Crystal record: CrSiSe3 (R-3)

This crystal was derived from CrSiTe3 (R-3) by replacing Te by Se.

We optimised the atoms and lattice with plane-wave r2SCAN+rVV10 in VASP, keeping the symmetry. We then ran the hybrid PBE0 (VASP) and mBJ (VASP) on the result. For comparison we relaxed it with rev-vdW-DF2 (VASP).

Computing times, on virtual CPUs of a shared Intel Xeon server
Method | k-points | One run
r2SCAN+rVV10 (VASP) | 4×4×4 | 5.8 min on 6 CPUs
rev-vdW-DF2 (VASP) | 4×4×4 | 3.3 min on 8 CPUs
mBJ (VASP) | 4×4×4 | 20 min on 1 CPU
PBE0 (VASP) | 3×3×3 | 19 min on 8 CPUs
One run is the wall time to compute the 10-atom cell from scratch, at fixed geometry with those k-points, plus any analysis of its bands, orbitals and charges, which differs between methods.

The PBE0 k-mesh misses a band edge, which was reached by a step of 0.29 eV along the r2SCAN+rVV10 bands. Bulk CrSiSe3 was computed with parallel spins. At its relaxed geometry under rev-vdW-DF2, one antiparallel start ends within 15 meV per magnetic atom, so the true order is left open.

data_CrSiSe3
_symmetry_space_group_name_H-M 'R-3'
_symmetry_Int_Tables_number 148
_cell_length_a 6.246
_cell_length_b 6.246
_cell_length_c 19.587
_cell_angle_alpha 90
_cell_angle_beta 90
_cell_angle_gamma 120
loop_
_atom_site_label
_atom_site_fract_x
_atom_site_fract_y
_atom_site_fract_z
Si1 0 0 0.057
Cr1 0 0 0.3338
Se1 0.0237 0.3317 0.2505

Cr has 6 Se at 2.58 Å.

Band gap (eV): r2SCAN+rVV10 gives 1.13, PBE0 gives 2.26, rev-vdW-DF2 gives 0.69, mBJ gives 1.55
Formation energy (eV/atom): r2SCAN+rVV10 gives −0.662, rev-vdW-DF2 gives −0.439
Spin moment per atom (μB): r2SCAN+rVV10 gives 0.60, PBE0 gives 0.60, rev-vdW-DF2 gives 0.60, mBJ gives 0.60
Volume per atom (Å³): r2SCAN+rVV10 gives 22.06, rev-vdW-DF2 gives 21.78
Harmonic-mean electron mass (m_e): r2SCAN+rVV10 gives 0.513

In r2SCAN+rVV10 the valence edge is mainly Se p and Cr d; the conduction edge is mainly Cr d.